Relaxed structures: CsBiS2

In CsBiS2, every Bi atom was replaced by P, As or Sb. Each began in the structure of CsBiS2, and the atoms and the lattice relaxed within its symmetry.

CsBiS2 (R-3m), relaxed in HSE06 (VASP):
{"group": "R-3m", "cell": {"a": 4.182, "c": 24.195}, "sites": [["Bi", "3b", 0, 0, 0.5], ["Cs", "3a", 0, 0, 0], ["S", "6c", 0, 0, 0.2298]]}

CsBiS2 (R-3m), relaxed in LDA (GPAW):
{"group": "R-3m", "cell": {"a": 4.1, "c": 23.661}, "sites": [["Bi", "3b", 0, 0, 0.5], ["Cs", "3a", 0, 0, 0], ["S", "6c", 0, 0, 0.2317]]}

CsBiS2 (R-3m), relaxed in vdW-DF-C09 (SIESTA):
{"group": "R-3m", "cell": {"a": 4.174, "c": 23.898}, "sites": [["Bi", "3b", 0, 0, 0.5], ["Cs", "3a", 0, 0, 0], ["S", "6c", 0, 0, 0.2323]]}

CsPS2 (R-3m), unstable to distortion according to a learned potential, relaxed in PBEsol (Quantum ESPRESSO):
{"group": "R-3m", "cell": {"a": 3.693, "c": 23.365}, "sites": [["Cs", "3a", 0, 0, 0], ["P", "3b", 0, 0, 0.5], ["S", "6c", 0, 0, 0.2225]]}

CsPS2 (R-3m), unstable to distortion according to a learned potential, relaxed in r2SCAN (VASP):
{"group": "R-3m", "cell": {"a": 3.753, "c": 23.763}, "sites": [["Cs", "3a", 0, 0, 0], ["P", "3b", 0, 0, 0.5], ["S", "6c", 0, 0, 0.2221]]}

CsPS2 (R-3m), unstable to distortion according to a learned potential, relaxed in LDA (GPAW):
{"group": "R-3m", "cell": {"a": 3.661, "c": 23.222}, "sites": [["Cs", "3a", 0, 0, 0], ["P", "3b", 0, 0, 0.5], ["S", "6c", 0, 0, 0.2228]]}

CsPS2 (R-3m), unstable to distortion according to a learned potential, relaxed in vdW-DF-C09 (SIESTA):
{"group": "R-3m", "cell": {"a": 3.737, "c": 23.423}, "sites": [["Cs", "3a", 0, 0, 0], ["P", "3b", 0, 0, 0.5], ["S", "6c", 0, 0, 0.2237]]}

CsAsS2 (R-3m), unstable to distortion according to a learned potential, relaxed in PBEsol (Quantum ESPRESSO):
{"group": "R-3m", "cell": {"a": 3.832, "c": 23.523}, "sites": [["As", "3b", 0, 0, 0.5], ["Cs", "3a", 0, 0, 0], ["S", "6c", 0, 0, 0.2253]]}

CsAsS2 (R-3m), unstable to distortion according to a learned potential, relaxed in r2SCAN (VASP):
{"group": "R-3m", "cell": {"a": 3.879, "c": 23.919}, "sites": [["As", "3b", 0, 0, 0.5], ["Cs", "3a", 0, 0, 0], ["S", "6c", 0, 0, 0.2245]]}

CsAsS2 (R-3m), unstable to distortion according to a learned potential, relaxed in LDA (GPAW):
{"group": "R-3m", "cell": {"a": 3.794, "c": 23.357}, "sites": [["As", "3b", 0, 0, 0.5], ["Cs", "3a", 0, 0, 0], ["S", "6c", 0, 0, 0.2256]]}

CsAsS2 (R-3m), unstable to distortion according to a learned potential, relaxed in vdW-DF-C09 (SIESTA):
{"group": "R-3m", "cell": {"a": 3.887, "c": 23.557}, "sites": [["As", "3b", 0, 0, 0.5], ["Cs", "3a", 0, 0, 0], ["S", "6c", 0, 0, 0.2266]]}

CsSbS2 (R-3m), unstable to distortion according to a learned potential, relaxed in PBEsol (Quantum ESPRESSO):
{"group": "R-3m", "cell": {"a": 4.055, "c": 23.842}, "sites": [["Cs", "3a", 0, 0, 0], ["S", "6c", 0, 0, 0.2296], ["Sb", "3b", 0, 0, 0.5]]}

CsSbS2 (R-3m), unstable to distortion according to a learned potential, relaxed in r2SCAN (VASP):
{"group": "R-3m", "cell": {"a": 4.096, "c": 24.246}, "sites": [["Cs", "3a", 0, 0, 0], ["S", "6c", 0, 0, 0.2285], ["Sb", "3b", 0, 0, 0.5]]}

CsSbS2 (R-3m), unstable to distortion according to a learned potential, relaxed in LDA (GPAW):
{"group": "R-3m", "cell": {"a": 4.008, "c": 23.634}, "sites": [["Cs", "3a", 0, 0, 0], ["S", "6c", 0, 0, 0.23], ["Sb", "3b", 0, 0, 0.5]]}

CsSbS2 (R-3m), unstable to distortion according to a learned potential, relaxed in vdW-DF-C09 (SIESTA):
{"group": "R-3m", "cell": {"a": 4.093, "c": 23.864}, "sites": [["Cs", "3a", 0, 0, 0], ["S", "6c", 0, 0, 0.2309], ["Sb", "3b", 0, 0, 0.5]]}
